Relaxed structures: Au12Ag3Cu

One point defect at a time was put into Au12Ag3Cu: Cu-on-Ag antisite (site 1 of 2); Cu-on-Ag antisite (site 2 of 2); Ag interstitial. The perfect cell has 32 atoms. Its lattice was held, and the atoms relaxed.

Au12Ag3Cu (P4/mmm), relaxed in r2SCAN:
{"group": "P4/mmm", "cell": {"a": 4.116, "c": 16.153}, "sites": [["Ag", "1b", 0, 0, 0.5], ["Ag", "2g", 0, 0, 0.246], ["Au", "1c", 0.5, 0.5, 0], ["Au", "1d", 0.5, 0.5, 0.5], ["Au", "2h", 0.5, 0.5, 0.2458], ["Au", "4i", 0, 0.5, 0.1186], ["Au", "4i", 0, 0.5, 0.3729], ["Cu", "1a", 0, 0, 0]]}

Au12Ag3Cu (P4/mmm), relaxed in PBEsol:
{"group": "P4/mmm", "cell": {"a": 4.079, "c": 15.944}, "sites": [["Ag", "1b", 0, 0, 0.5], ["Ag", "2g", 0, 0, 0.2463], ["Au", "1c", 0.5, 0.5, 0], ["Au", "1d", 0.5, 0.5, 0.5], ["Au", "2h", 0.5, 0.5, 0.2461], ["Au", "4i", 0, 0.5, 0.1191], ["Au", "4i", 0, 0.5, 0.3731], ["Cu", "1a", 0, 0, 0]]}

A neutral Cu-on-Ag antisite (site 1 of 2) in Au12Ag3Cu (P4/mmm), 32-atom cell, relaxed in r2SCAN:
{"group": "I4/mmm", "cell": {"a": 5.822, "c": 32.306}, "sites": [["Ag", "2b", 0, 0, 0.5], ["Ag", "4e", 0, 0, 0.1269], ["Ag", "4e", 0, 0, 0.375], ["Au", "4c", 0, 0.5, 0], ["Au", "4d", 0, 0.5, 0.25], ["Au", "8g", 0, 0.5, 0.126], ["Au", "16m", 0.2458, 0.2458, 0.0619], ["Au", "16m", 0.2492, 0.2492, 0.3098], ["Cu", "2a", 0, 0, 0], ["Cu", "4e", 0, 0, 0.2497]]}

A neutral Cu-on-Ag antisite (site 1 of 2) in Au12Ag3Cu (P4/mmm), 32-atom cell, relaxed in PBEsol:
{"group": "I4/mmm", "cell": {"a": 5.769, "c": 31.888}, "sites": [["Ag", "2b", 0, 0, 0.5], ["Ag", "4e", 0, 0, 0.1267], ["Ag", "4e", 0, 0, 0.3749], ["Au", "4c", 0, 0.5, 0], ["Au", "4d", 0, 0.5, 0.25], ["Au", "8g", 0, 0.5, 0.126], ["Au", "16m", 0.2462, 0.2462, 0.0619], ["Au", "16m", 0.2493, 0.2493, 0.31], ["Cu", "2a", 0, 0, 0], ["Cu", "4e", 0, 0, 0.2498]]}

A neutral Cu-on-Ag antisite (site 2 of 2) in Au12Ag3Cu (P4/mmm), 32-atom cell, relaxed in r2SCAN:
{"group": "I4mm", "cell": {"a": 5.822, "c": 32.306}, "sites": [["Ag", "2a", 0, 0, 0.2499], ["Ag", "2a", 0, 0, 0.3768], ["Ag", "2a", 0, 0, 0.623], ["Ag", "2a", 0, 0, 0.748], ["Ag", "2a", 0, 0, 0.8772], ["Au", "4b", 0, 0.5, 0.0011], ["Au", "4b", 0, 0.5, 0.1229], ["Au", "4b", 0, 0.5, 0.2489], ["Au", "4b", 0, 0.5, 0.3771], ["Au", "8c", 0.2458, 0.2458, 0.1847], ["Au", "8c", 0.2459, 0.2459, 0.0609], ["Au", "8c", 0.2492, 0.2492, 0.813], ["Au", "8c", 0.2495, 0.2495, 0.4413], ["Cu", "2a", 0, 0, 0.0001], ["Cu", "2a", 0, 0, 0.1231], ["Cu", "2a", 0, 0, 0.5019]]}

A neutral Cu-on-Ag antisite (site 2 of 2) in Au12Ag3Cu (P4/mmm), 32-atom cell, relaxed in PBEsol:
{"group": "I4mm", "cell": {"a": 5.769, "c": 31.888}, "sites": [["Ag", "2a", 0, 0, 0.2498], ["Ag", "2a", 0, 0, 0.3767], ["Ag", "2a", 0, 0, 0.6231], ["Ag", "2a", 0, 0, 0.7483], ["Ag", "2a", 0, 0, 0.8771], ["Au", "4b", 0, 0.5, 0.001], ["Au", "4b", 0, 0.5, 0.123], ["Au", "4b", 0, 0.5, 0.249], ["Au", "4b", 0, 0.5, 0.377], ["Au", "8c", 0.2462, 0.2462, 0.185], ["Au", "8c", 0.2463, 0.2463, 0.061], ["Au", "8c", 0.2493, 0.2493, 0.813], ["Au", "8c", 0.2495, 0.2495, 0.441], ["Cu", "2a", 0, 0, 0.0002], ["Cu", "2a", 0, 0, 0.1232], ["Cu", "2a", 0, 0, 0.5016]]}

A neutral Ag interstitial in Au12Ag3Cu (P4/mmm), 32-atom cell, relaxed in r2SCAN:
33
Lattice="-4.1165 4.1165 0 -4.1165 -4.1165 0 4.1165 0 16.1529" pbc="T T T"
Au -5.838 -1.981 0.019
Au -2.395 -1.981 0.019
Cu -4.116 -3.645 0.894
Au -4.116 2.152 1.86
Au -6.016 0.14 1.966
Au -2.217 0.14 1.966
Au -4.116 -1.738 2.295
Ag 0 0.024 3.868
Au -1.993 -2.002 4.008
Au -2.124 2.115 4.008
Ag -4.116 0.15 4.152
Au -4.116 -2.137 5.907
Au -6.221 -0.041 5.976
Au -2.012 -0.041 5.976
Au -4.117 2.074 6.047
Au -2.093 -2.204 7.94
Ag -4.116 -0.185 7.869
Au -2.023 1.913 7.94
Ag 0 -0.105 8.015
Au 0 -2.36 9.798
Au -2.108 -0.249 9.91
Au 2.108 -0.249 9.91
Au 0 1.836 10.01
Ag 0 -0.47 11.72
Au -1.949 -2.39 11.884
Au -2.168 1.726 11.884
Ag -4.116 -0.305 12.003
Ag 0 1.437 13.414
Au -1.936 -0.32 13.94
Au 1.936 -0.32 13.94
Au 0 -2.454 14.046
Au 0 3.021 15.328
Cu 0 0.219 15.955

A neutral Ag interstitial in Au12Ag3Cu (P4/mmm), 32-atom cell, relaxed in PBEsol:
33
Lattice="-4.0792 4.0792 0 -4.0792 -4.0792 0 4.0792 0 15.9439" pbc="T T T"
Au -5.84 -2.03 0.005
Au -2.319 -2.03 0.005
Cu -4.079 -3.619 0.905
Au -4.079 2.106 1.816
Au -5.966 0.102 1.951
Au -2.192 0.102 1.951
Au -4.079 -1.729 2.261
Ag 0 0.013 3.817
Au -1.968 -1.999 3.951
Au -2.111 2.081 3.951
Ag -4.079 0.138 4.102
Au -4.079 -2.118 5.825
Au -6.165 -0.044 5.897
Au -1.993 -0.044 5.897
Au -4.079 2.051 5.974
Au -2.078 -2.175 7.839
Ag -4.079 -0.176 7.768
Au -2.001 1.904 7.839
Ag 0 -0.097 7.911
Au 0 -2.322 9.674
Au -2.089 -0.227 9.784
Au 2.089 -0.227 9.784
Au 0 1.836 9.882
Ag 0 -0.439 11.568
Au -1.928 -2.342 11.735
Au -2.151 1.737 11.735
Ag -4.079 -0.282 11.853
Ag 0 1.451 13.246
Au -1.897 -0.301 13.763
Au 1.897 -0.301 13.763
Au 0 -2.413 13.873
Au 0 3.063 15.097
Cu 0 0.173 15.753
